Relaxed structures: Ga4Al2BP7

In Ga4Al2BP7, one Al atom in 6 (site 2 of 2) was replaced by Zn or Ge. All runs used one cell of 42 atoms, in which the atoms and the lattice relaxed.

Ga4Al2BP7 (R3m), relaxed in r2SCAN+rVV10:
{"group": "R3m", "cell": {"a": 3.769, "c": 64.9}, "sites": [["Al", "3a", 0, 0, 0.4264], ["Al", "3a", 0, 0, 0.8579], ["B", "3a", 0, 0, 0.0013], ["Ga", "3a", 0, 0, 0.1422], ["Ga", "3a", 0, 0, 0.2891], ["Ga", "3a", 0, 0, 0.5737], ["Ga", "3a", 0, 0, 0.7108], ["P", "3a", 0, 0, 0.0314], ["P", "3a", 0, 0, 0.1784], ["P", "3a", 0, 0, 0.3253], ["P", "3a", 0, 0, 0.4628], ["P", "3a", 0, 0, 0.6098], ["P", "3a", 0, 0, 0.7469], ["P", "3a", 0, 0, 0.8942]]}

Zn substituting for Al (site 2 of 2) in Ga4Al2BP7 (R3m), 1 in 6, relaxed in r2SCAN:
42
Lattice="5.6554 3.2652 -0.0005 5.6552 -3.2648 -0.0003 -1.8836 -1.0875 -21.7061" pbc="T T T"
P 5.657 -3.263 -21.184
P 3.772 0.001 -21.184
P 7.541 0.001 -21.184
Ga 5.657 -3.261 -18.825
Ga 3.774 0 -18.825
Ga 7.54 0 -18.825
P 3.769 -2.177 -18.003
P 1.89 1.088 -18.003
P 5.657 1.093 -18.003
Ga 3.785 -2.168 -15.642
Ga 7.527 -2.168 -15.642
Ga 5.656 1.073 -15.642
P 1.886 -1.088 -14.811
P 5.656 -1.087 -14.805
P 3.771 2.177 -14.811
Zn 5.657 -1.087 -12.466
Al 1.886 -1.087 -12.431
Al 3.772 2.177 -12.431
P 5.657 -3.251 -11.611
P 3.783 -0.005 -11.611
P 7.531 -0.005 -11.611
Ga 0 -0.006 -9.282
Ga 3.765 0.004 -9.283
Ga 7.546 0.004 -9.283
P 3.775 -2.174 -8.423
P 7.536 -2.173 -8.424
P 5.656 1.084 -8.424
Al 3.772 -2.176 -6.068
Al 7.539 -2.175 -6.068
Al 5.656 1.087 -6.068
P 1.885 -1.088 -5.226
P 5.655 -1.088 -5.222
P 3.771 2.177 -5.226
Ga 1.885 -1.088 -2.88
Ga 5.655 -1.088 -2.878
Ga 3.771 2.177 -2.88
P 0 0 -2.043
P 3.77 0 -2.043
P 7.541 0.001 -2.044
B 0 -0.001 -0.084
B 3.769 0 -0.084
B 7.54 0 -0.085

Zn substituting for Al (site 2 of 2) in Ga4Al2BP7 (R3m), 1 in 6, relaxed in PBEsol (doubtful: it relaxed to a cell whose proportions differ from the given one's by over 8%):
42
Lattice="5.634 3.2528 -0.0004 5.6333 -3.2516 -0.0002 -1.8768 -1.0836 -21.6755" pbc="T T T"
P 0.001 0.001 -21.163
P 3.757 0.001 -21.164
P 7.512 0.001 -21.164
Ga 5.635 -3.248 -18.809
Ga 3.759 0 -18.809
Ga 7.51 0 -18.809
P 3.754 -2.169 -17.981
P 1.882 1.083 -17.981
P 5.635 1.089 -17.981
Ga 3.771 -2.159 -15.627
Ga 7.497 -2.158 -15.627
Ga 5.635 1.068 -15.627
P 1.878 -1.084 -14.794
P 5.634 -1.083 -14.779
P 3.757 2.169 -14.794
Zn 5.635 -1.083 -12.457
Al 1.879 -1.083 -12.418
Al 3.758 2.169 -12.418
P 5.635 -3.228 -11.596
P 3.777 -0.01 -11.596
P 7.493 -0.01 -11.596
Ga 0.001 -0.007 -9.273
Ga 3.75 0.004 -9.273
Ga 7.518 0.005 -9.273
P 3.761 -2.165 -8.411
P 7.507 -2.164 -8.412
P 5.634 1.079 -8.412
Al 3.757 -2.167 -6.059
Al 7.51 -2.166 -6.059
Al 5.634 1.083 -6.059
P 1.878 -1.084 -5.207
P 5.634 -1.083 -5.203
P 3.756 2.169 -5.207
Ga 1.878 -1.084 -2.868
Ga 5.634 -1.083 -2.865
Ga 3.756 2.169 -2.868
P 0 0 -2.027
P 3.755 0.001 -2.027
P 7.512 0.001 -2.028
B 0 -0.001 -0.073
B 3.755 0.001 -0.074
B 7.512 0.001 -0.075

Zn substituting for Al (site 2 of 2) in Ga4Al2BP7 (R3m), 1 in 6, relaxed in r2SCAN+rVV10:
42
Lattice="5.6402 3.2563 -0.0005 5.6401 -3.2563 -0.0002 -1.8786 -1.0846 -21.6624" pbc="T T T"
P 5.641 -3.255 -21.14
P 3.762 0 -21.14
P 7.521 0 -21.14
Ga 5.641 -3.253 -18.787
Ga 3.764 -0.001 -18.787
Ga 7.519 -0.001 -18.788
P 3.759 -2.172 -17.966
P 1.884 1.085 -17.966
P 5.642 1.09 -17.967
Ga 3.775 -2.162 -15.613
Ga 7.507 -2.162 -15.613
Ga 5.641 1.07 -15.613
P 1.881 -1.085 -14.782
P 5.641 -1.085 -14.775
P 3.761 2.171 -14.783
Al 1.881 -1.085 -12.409
Zn 5.641 -1.085 -12.445
Al 3.762 2.172 -12.409
P 5.642 -3.24 -11.588
P 3.775 -0.007 -11.588
P 7.509 -0.006 -11.589
Ga 0 -0.006 -9.266
Ga 3.755 0.003 -9.266
Ga 7.526 0.003 -9.266
P 3.765 -2.168 -8.407
P 7.516 -2.168 -8.407
P 5.641 1.081 -8.407
Al 3.762 -2.17 -6.056
Al 7.519 -2.17 -6.056
Al 5.64 1.084 -6.056
P 1.88 -1.085 -5.213
P 5.64 -1.085 -5.209
P 3.76 2.171 -5.213
Ga 1.88 -1.085 -2.873
Ga 5.64 -1.085 -2.871
Ga 3.76 2.171 -2.873
P 0 0 -2.037
P 3.76 0 -2.037
P 7.521 0 -2.038
B 0 -0.001 -0.079
B 3.759 0 -0.08
B 7.52 0 -0.081

Ge substituting for Al (site 2 of 2) in Ga4Al2BP7 (R3m), 1 in 6, spin-polarized, relaxed in r2SCAN:
42
Lattice="5.6749 3.2764 0.0044 5.673 -3.2732 0.0022 -1.9043 -1.0994 -21.6515" pbc="T T T"
P -0.014 -0.01 -21.138
P 3.767 -0.006 -21.136
P 7.553 -0.005 -21.134
Ga -0.016 -0.012 -18.792
Ga 3.765 -0.007 -18.79
Ga 7.551 -0.006 -18.788
P 3.769 -2.189 -17.963
P 7.544 -2.188 -17.959
P 5.658 1.078 -17.959
Ga 3.758 -2.196 -15.623
Ga 1.886 1.078 -15.622
Ga 5.66 1.096 -15.62
P 1.876 -1.1 -14.788
P 5.658 -1.099 -14.781
P 3.768 2.176 -14.785
Al 1.883 -1.097 -12.447
Ge 5.667 -1.094 -12.407
Al 9.447 -1.093 -12.443
P -0.009 -0.025 -11.588
P 3.757 0.005 -11.586
P 7.575 0.008 -11.579
Ga 5.672 -3.269 -9.214
Ga 3.786 -0.002 -9.214
Ga 7.562 0 -9.209
P 3.78 -2.183 -8.4
P 1.892 1.09 -8.402
P 5.673 1.094 -8.4
Al 3.784 -2.181 -6.025
Al 1.893 1.093 -6.026
Al 5.676 1.094 -6.024
P 1.892 -1.091 -5.209
P 5.675 -1.089 -5.206
P 3.784 2.184 -5.207
Ga 1.894 -1.089 -2.849
Ga 5.677 -1.088 -2.846
Ga 3.786 2.186 -2.847
P 0.002 0.001 -2.034
P 3.784 0.002 -2.032
P 7.567 0.003 -2.029
B 0.002 0.001 -0.073
B 3.784 0.003 -0.071
B 7.568 0.004 -0.068

Ge substituting for Al (site 2 of 2) in Ga4Al2BP7 (R3m), 1 in 6, spin-polarized, relaxed in PBEsol (doubtful: it relaxed to a cell whose proportions differ from the given one's by over 8%):
42
Lattice="5.6529 3.2637 0.0002 5.6506 -3.2597 0.0001 -1.8848 -1.0882 -21.6261" pbc="T T T"
P -0.001 -0.002 -21.127
P 3.765 0.001 -21.126
P 7.537 0.003 -21.126
Ga -0.002 -0.004 -18.785
Ga 3.763 0.001 -18.785
Ga 7.536 0.003 -18.784
P 3.769 -2.172 -17.952
P 7.527 -2.171 -17.953
P 5.649 1.082 -17.953
Ga 3.757 -2.179 -15.618
Ga 1.894 1.082 -15.62
Ga 5.652 1.1 -15.62
P 1.882 -1.087 -14.78
P 5.652 -1.085 -14.777
P 3.768 2.175 -14.78
Al 1.882 -1.086 -12.444
Ge 5.651 -1.085 -12.411
Al 3.768 2.174 -12.444
P -0.002 -0.013 -11.568
P 3.756 0.006 -11.568
P 7.545 0.008 -11.568
Ga 5.65 -3.253 -9.201
Ga 3.773 -0.003 -9.201
Ga 7.529 -0.001 -9.202
P 3.763 -2.176 -8.388
P 1.886 1.086 -8.388
P 5.651 1.092 -8.388
Al 3.768 -2.173 -6.016
Al 1.886 1.089 -6.016
Al 5.653 1.09 -6.016
P 1.884 -1.086 -5.189
P 5.652 -1.085 -5.189
P 3.769 2.176 -5.189
Ga 1.886 -1.085 -2.837
Ga 5.653 -1.084 -2.836
Ga 3.771 2.177 -2.837
P 0.001 0.001 -2.018
P 3.769 0.002 -2.018
P 7.537 0.003 -2.018
B 0.003 0.002 -0.064
B 3.771 0.003 -0.063
B 7.537 0.004 -0.063

Ge substituting for Al (site 2 of 2) in Ga4Al2BP7 (R3m), 1 in 6, spin-polarized, relaxed in r2SCAN+rVV10:
42
Lattice="5.6603 3.268 0.004 5.6583 -3.2644 0.002 -1.8983 -1.096 -21.6003" pbc="T T T"
P -0.013 -0.009 -21.087
P 3.758 -0.005 -21.085
P 7.535 -0.004 -21.084
Ga -0.014 -0.011 -18.748
Ga 3.756 -0.005 -18.746
Ga 7.534 -0.005 -18.744
P 3.761 -2.182 -17.92
P 7.525 -2.181 -17.917
P 5.644 1.076 -17.917
Ga 3.75 -2.189 -15.587
Ga 1.882 1.077 -15.586
Ga 5.646 1.093 -15.584
P 1.872 -1.096 -14.755
P 3.76 2.171 -14.753
P 5.645 -1.095 -14.742
Al 1.878 -1.093 -12.421
Ge 5.653 -1.09 -12.377
Al 9.423 -1.09 -12.417
P -0.009 -0.023 -11.562
P 3.749 0.005 -11.56
P 7.554 0.007 -11.553
Ga 5.657 -3.259 -9.195
Ga 3.777 -0.002 -9.195
Ga 7.541 0 -9.189
P 3.769 -2.178 -8.382
P 1.888 1.087 -8.384
P 5.658 1.092 -8.382
Al 3.774 -2.175 -6.012
Al 1.889 1.09 -6.014
Al 5.661 1.092 -6.012
P 1.887 -1.088 -5.195
P 5.66 -1.086 -5.193
P 3.774 2.179 -5.193
Ga 1.889 -1.087 -2.842
Ga 5.662 -1.085 -2.839
Ga 3.776 2.18 -2.84
P 0.002 0.001 -2.029
P 3.775 0.002 -2.027
P 7.547 0.003 -2.024
B 0.002 0.001 -0.069
B 3.775 0.003 -0.067
B 7.548 0.004 -0.064
